Crystal record: V5Ir (Cmmm)

The starting structure is a calculated one from the Alexandria database (agm001193586).

Method
The DFT code relaxed the cell in r2SCAN, with the DFT code's soft PAW datasets, plane waves to 500 eV, Gaussian smearing of 0.1 eV. A copy was also relaxed with the hybrid HSE06.

Computing times, on virtual CPUs of a shared AMD EPYC server
Method | k-points | One run
r2SCAN | 10×10×13 | 60 s on 1 CPU
r2SCAN+SOC | 10×10×13 | 92 s on 2 CPUs
HSE06 | 8×8×11 | 38 s on 8 CPUs
One run is the wall time to compute the 6-atom cell from scratch, at fixed geometry with those k-points, plus any analysis of its bands, orbitals and charges, which differs between methods.

The plasma energy is the unscreened one, from the bands' slopes on the Fermi surface, which was sampled on a fine grid of its own, and not on the k-mesh. It is not the plasmon's energy, which is shifted by transitions between bands. Among metals that have been measured, Drude fits to optical data mostly come within 10% of such values for simple and noble metals. They are up to about 40% lower for transition metals and their compounds, and lower still for strongly correlated ones. The mean over directions is a root mean square. Spin-orbit coupling can matter with Ir: in tests on metals with 5d elements, it lowered the plasma energy by 5% typically and 17% at most. The resistivity is only the part that phonons cause in a perfect, ordered crystal, by the Boltzmann equation with harmonic phonons and no thermal expansion. In tests, half of 74 compounds measured 1.1 to 2 times r2SCAN's value, or 1.2 to 2.1 times PBEsol's, in part from their defects. A quarter measured more, carbides often several times as much, and a few about a third less than was computed. Spin-orbit coupling is left out, and can matter with Ir: in tests with Ta, W, Re, Ir and Pt, leaving it out put the resistivity 4 to 36% low. The mean over directions is the inverse of the mean conductivity, and is near a polycrystal's value. HSE06 tends to make a metal's bands too wide and its moments too large, so a GGA is often nearer to measurement.

Structure
The crystal is orthorhombic (Cmmm). Its primitive cell in extended XYZ format, in Å:
6
Lattice="2.1497 -6.2555 0 2.1497 6.2555 0 0 0 2.9544" pbc="T T T"
V 0 0 0
V 2.15 -2.134 0
V 2.15 2.134 0
V 2.15 -4.182 1.477
V 2.15 4.182 1.477
Ir 2.15 0 1.477

Properties
Property | Method and value
Formation energy (eV/atom) | r2SCAN gives −0.356, HSE06 gives −0.414
Volume per atom (Å³) | r2SCAN gives 13.24, HSE06 gives 13.04
Resistivity from phonons at 300 K (mean over directions), in μΩ cm | r2SCAN gives 13.5
Drude plasma energy (mean over directions), in eV | r2SCAN gives 5.20

It has no band gap in r2SCAN, and the states at the Fermi level are mainly V d. It has none in HSE06 either.

Stability
At 0 K, r2SCAN finds no imaginary vibration in a supercell of 216 atoms.